Magnetic moments of Y4V3SnO14 (R-3m)

The starting structure is that of Y4Ti3SnO14 (R-3m), with Ti replaced by V.

Method
VASP relaxed the atoms and the lattice in PBE+U, with PBE PAW potentials (O, V_pv, Y_sv, Sn_d), a 520 eV cutoff, Gaussian smearing of 0.05 eV, U = 3.25 eV on V d and 4×4×4 k-points along the computed cell's own vectors. r2SCAN was run once at that geometry, with no U, from the same starting spins. The spins are collinear and spin–orbit coupling is left out, so no moment has an orbital part. An atom's moment is the part within a sphere round it, so the atoms' moments needn't add up to the cell's. In a test, such moments on V to Ni lay typically 0.2 to 0.4 μB from measured ordered moments. In a test, a search of spin orders like the one below ended with antiparallel spins for three in four known antiferromagnets, and with parallel ones for seven in eight ferromagnets.

Computing times, on virtual CPUs of a shared Intel Xeon server
Method | k-points | Work | Runs | Total CPU time
PBE+U (VASP) | 4×4×4 | 1 cell of 22 atoms, relaxed | 3 | 1.8 h
r2SCAN (VASP) | 4×4×4 | 1 cell of 22 atoms, fixed geometry | 1 | 57 min
A total includes any relaxation, mostly from another method's geometry, and further runs for band edges, spin states, other properties or references, whose cells and meshes can differ.

The PBE+U formation energy is against the pure elements, each relaxed by the same method but with no U on V. It includes the fitted corrections of Wang et al. (2021) that the Materials Project uses: −0.687 eV for each O and −1.700 eV for each V. In a test on known compounds, such values lay typically 0.05 eV per atom from measured enthalpies, and over 0.18 in one case of ten. It doesn't show whether the crystal is stable against other compounds.

Structure
The crystal is trigonal (R-3m). Its 22-atom cell in POSCAR format:
Y4V3SnO14
1.0
3.6064 2.0821 5.9043
-3.6064 2.0821 5.9043
0 -4.1643 5.9043
O V Y Sn
14 3 4 1
Direct
0.3761 0.3761 0.3761
0.6239 0.6239 0.6239
0.0892 0.0892 0.6527
0.0892 0.6527 0.0892
0.6527 0.0892 0.0892
0.6729 0.6729 0.0827
0.6729 0.0827 0.6729
0.0827 0.6729 0.6729
0.9108 0.9108 0.3473
0.9108 0.3473 0.9108
0.3473 0.9108 0.9108
0.3271 0.3271 0.9173
0.3271 0.9173 0.3271
0.9173 0.3271 0.3271
0.5 0 0
0 0.5 0
0 0 0.5
0.5 0.5 0.5
0 0.5 0.5
0.5 0 0.5
0.5 0.5 0
0 0 0

Spin moments in μB, in the same order of atoms:
PBE+U: 0.00 0.00 −0.01 −0.01 −0.01 −0.02 −0.02 −0.02 −0.01 −0.01 −0.01 −0.02 −0.02 −0.02 1.02 1.02 1.02 0.00 0.00 0.00 0.00 0.01
r2SCAN: 0.00 0.00 −0.01 −0.01 −0.01 −0.03 −0.03 −0.03 −0.01 −0.01 −0.01 −0.03 −0.03 −0.03 1.01 1.01 1.01 0.01 0.01 0.01 0.01 0.02

Results
Property | Method and value
Net spin moment of the 22-atom cell | PBE+U gives 3.00 μB, r2SCAN gives 3.00 μB
Formation energy | PBE+U gives −3.188 eV/atom
Volume | PBE+U gives 12.09 Å³ per atom

In PBE+U the state given has parallel spins, and a gap at the computed k-points. Its spins started with sizes of 3 μB on V. The crystal was first relaxed from a start with parallel spins, and one other pattern of signs was then tried at that geometry. The first state is the one given. The other had antiparallel spins that don't cancel, with a net moment of 1.00 μB for this cell, and lay 6 meV per atom of V above it. So small a difference leaves the true order open. The relaxation kept the symmetry of the atoms and their starting spins. Any distortions of under 0.02 Å were then averaged out.